Relaxed structures: TaNbC2

Films of TaNbC2 with (110) faces were cut to different thicknesses. Each has the bulk's composition, and bare surfaces. Indices refer to the conventional cell of the ordered crystal (P4/mmm). On the cubic axes of the simpler crystal in which Nb and Ta aren't told apart, (110) is of the type {100}. The in-plane lattice was held at the bulk's, and all atoms relaxed.

The (110) surface of TaNbC2 (P4/mmm), 4.4 Å film, relaxed in PBEsol (VASP):
8
Lattice="4.441 0 0 0 4.4476 0 0 0 15.2239" pbc="T T F"
C 2.221 0 6.505
C 0 2.224 6.479
Nb 0 0 6.598
Ta 2.221 2.224 6.604
Ta 2.221 0 8.619
Nb 0 2.224 8.626
C 0 0 8.745
C 2.221 2.224 8.719

The (110) surface of TaNbC2 (P4/mmm), 6.7 Å film, relaxed in PBEsol (VASP):
12
Lattice="4.441 0 0 0 4.4476 0 0 0 17.4477" pbc="T T F"
C 2.221 0 6.434
C 0 2.224 6.417
Nb 0 0 6.647
Ta 2.221 2.224 6.654
C 0 0 8.724
Ta 2.221 0 8.724
Nb 0 2.224 8.724
C 2.221 2.224 8.724
Nb 0 0 10.801
Ta 2.221 2.224 10.794
C 2.221 0 11.014
C 0 2.224 11.031

The (110) surface of TaNbC2 (P4/mmm), 8.9 Å film, relaxed in PBEsol (VASP):
16
Lattice="4.441 0 0 0 4.4476 0 0 0 19.6716" pbc="T T F"
C 2.221 0 6.468
C 0 2.224 6.457
Nb 0 0 6.636
Ta 2.221 2.224 6.644
C 0 0 8.677
C 2.221 2.224 8.686
Ta 2.221 0 8.788
Nb 0 2.224 8.787
Nb 0 0 10.885
Ta 2.221 2.224 10.884
C 2.221 0 10.985
C 0 2.224 10.995
Ta 2.221 0 13.028
Nb 0 2.224 13.035
C 0 0 13.215
C 2.221 2.224 13.204
